Ba3Sc2ZrS5O4 (P1)

Ba3Sc2ZrS5O4 was built from Ba3Sc2ZrO9 (P-3m1) by replacing 55.6% of the O by S in an ordered pattern.

How was it computed?
r2SCAN: meta-GGA DFT (our DFT code), gave the structure
HSE06: hybrid DFT (our DFT code), relaxed for itself
PBEsol: plane-wave DFT (our DFT code), relaxed for itself

Computing times, on virtual CPUs of a shared AMD EPYC server
Method | k-points | One run
r2SCAN (our DFT code) | 6×6×5 | 6.2 min on 2 CPUs
PBEsol (our DFT code) | 6×6×5 | 4.6 min on 1 CPU
MS-PBEl (VASP) | 6×6×5 | not given
r2SCAN (our DFT code, second run) | 6×6×5 | 3.1 min on 2 CPUs
HSE06 (our DFT code) | 6×6×5 | 5.4 min on 12 CPUs
One run is the wall time to compute the 15-atom cell from scratch, at fixed geometry with those k-points, plus any analysis of its bands, orbitals and charges, which differs between methods.

An atom moved by 1.2 Å as the cell relaxed, so its bonds may not be those that it was built with. The formation energy's elemental references include the S8 molecule.

Where are the atoms?
The crystal is triclinic (P1). Its primitive cell in extended XYZ format, in Å:
15
Lattice="-0.4645 -5.9589 2.9455 0.2244 6.2085 3.3798 -8.1208 -0.4883 0.2942" pbc="T T T"
S -0.647 3.706 3.974
S -0.135 0.271 3.06
S -5.419 3.689 3.767
S -3.054 -4.118 3.319
S -2.457 -1.406 5.563
O -8.102 -3.464 4.065
O -5.512 0.698 1.752
O -5.01 0.274 5.047
O -3.192 -0.942 2.324
Sc -6.871 1.844 2.745
Sc -1.599 -1.914 3.057
Zr -4.141 -0.176 0.557
Ba -8.278 -6.039 3.086
Ba -3.139 1.53 3.583
Ba -5.494 -1.827 3.528

What is known of its stability?
At 0 K, r2SCAN finds no imaginary vibration at the zone centre.

What does the calculation predict?
Band gap (eV): r2SCAN gives 2.06, HSE06 gives 2.91, PBEsol gives 1.68
Formation energy (eV/atom): r2SCAN gives −2.689, HSE06 gives −2.562, PBEsol gives −2.473
Volume per atom (Å³): r2SCAN gives 20.70, HSE06 gives 20.69, PBEsol gives 20.04
Bulk modulus (GPa): PBEsol gives 59

In r2SCAN the gap is indirect; the valence edge is mainly S p; the conduction edge is mainly S p and Sc d.